Relaxed structures: Pd2AuAg

In Pd2AuAg, every Au atom was replaced by Cu or Hg. Each began in the structure of Pd2AuAg, and the atoms and the lattice relaxed within its symmetry.

Pd2CuAg (C2/m), held on the lattice of Pd2AuAg, relaxed in PBE:
{"group": "C2/m", "cell": {"a": 9.463, "b": 2.853, "c": 4.963, "beta": 99.89}, "sites": [["Ag", "2d", 0, 0.5, 0.5], ["Cu", "2a", 0, 0, 0], ["Pd", "4i", 0.2439, 0.5, 0.2397]]}
